Relaxed structures: NiAl2

Films of NiAl2 with (001) faces were cut to different thicknesses. Each has the bulk's composition, and bare surfaces. Indices refer to the conventional cell of the ordered crystal (Immm). On the tetragonal axes of the simpler crystal in which Al and Ni aren't told apart, (001) is of the type {001}. The in-plane lattice was held at the bulk's, and all atoms relaxed.

NiAl2 (Immm), relaxed in LDA (CP2K):
{"group": "Immm", "cell": {"a": 3.027, "b": 3.192, "c": 7.798}, "sites": [["Al", "4i", 0, 0, 0.3414], ["Ni", "2a", 0, 0, 0]]}

The (001) surface of NiAl2 (Immm), 4.0 Å film, relaxed in PBE (VASP):
3
Lattice="3.2628 0 0 0 3.1084 0 0 0 15.5332" pbc="T T F"
Al 0 0 6.449
Ni 1.631 1.554 7.767
Al 0 0 9.084

The (001) surface of NiAl2 (Immm), 4.0 Å film, relaxed in LDA (CP2K):
3
Lattice="3.1922 0 0 0 3.0282 0 0 0 15.5332" pbc="T T F"
Al 0 0 6.478
Ni 1.596 1.514 7.767
Al 0 0 9.056

The (001) surface of NiAl2 (Immm), 8.0 Å film, relaxed in PBE (VASP):
6
Lattice="3.2628 0 0 0 3.1084 0 0 0 19.5284" pbc="T T F"
Al 0 0 6.402
Ni 1.631 1.554 7.795
Al 0 0 9.001
Al 1.631 1.554 10.527
Ni 0 0 11.733
Al 1.631 1.554 13.127

The (001) surface of NiAl2 (Immm), 8.0 Å film, relaxed in LDA (CP2K):
6
Lattice="3.1922 0 0 0 3.0282 0 0 0 19.5284" pbc="T T F"
Al 0 0 6.481
Ni 1.596 1.514 7.867
Al 0 0 9.021
Al 1.596 1.514 10.508
Ni 0 0 11.661
Al 1.596 1.514 13.048

The (001) surface of NiAl2 (Immm), 12.0 Å film, relaxed in PBE (VASP):
9
Lattice="3.2628 0 0 0 3.1084 0 0 0 23.5237" pbc="T T F"
Al 0 0 6.375
Ni 1.631 1.554 7.79
Al 0 0 8.97
Al 1.631 1.554 10.483
Ni 0 0 11.762
Al 1.631 1.554 13.04
Al 0 0 14.554
Ni 1.631 1.554 15.734
Al 0 0 17.149

The (001) surface of NiAl2 (Immm), 12.0 Å film, relaxed in LDA (CP2K):
9
Lattice="3.1922 0 0 0 3.0282 0 0 0 23.5237" pbc="T T F"
Al 0 0 6.501
Ni 1.596 1.514 7.911
Al 0 0 9.039
Al 1.596 1.514 10.515
Ni 0 0 11.762
Al 1.596 1.514 13.009
Al 0 0 14.485
Ni 1.596 1.514 15.613
Al 0 0 17.023

The (001) surface of NiAl2 (Immm), 16.0 Å film, relaxed in PBE (VASP):
12
Lattice="3.2628 0 0 0 3.1084 0 0 0 27.5189" pbc="T T F"
Al 0 0 6.36
Ni 1.631 1.554 7.785
Al 0 0 8.955
Al 1.631 1.554 10.465
Ni 0 0 11.756
Al 1.631 1.554 13.015
Al 0 0 14.504
Ni 1.631 1.554 15.762
Al 0 0 17.054
Al 1.631 1.554 18.564
Ni 0 0 19.734
Al 1.631 1.554 21.159

The (001) surface of NiAl2 (Immm), 16.0 Å film, relaxed in LDA (CP2K):
12
Lattice="3.1922 0 0 0 3.0282 0 0 0 27.5189" pbc="T T F"
Al 0 0 6.53
Ni 1.596 1.514 7.957
Al 0 0 9.071
Al 1.596 1.514 10.545
Ni 0 0 11.811
Al 1.596 1.514 13.033
Al 0 0 14.486
Ni 1.596 1.514 15.708
Al 0 0 16.974
Al 1.596 1.514 18.448
Ni 0 0 19.562
Al 1.596 1.514 20.989
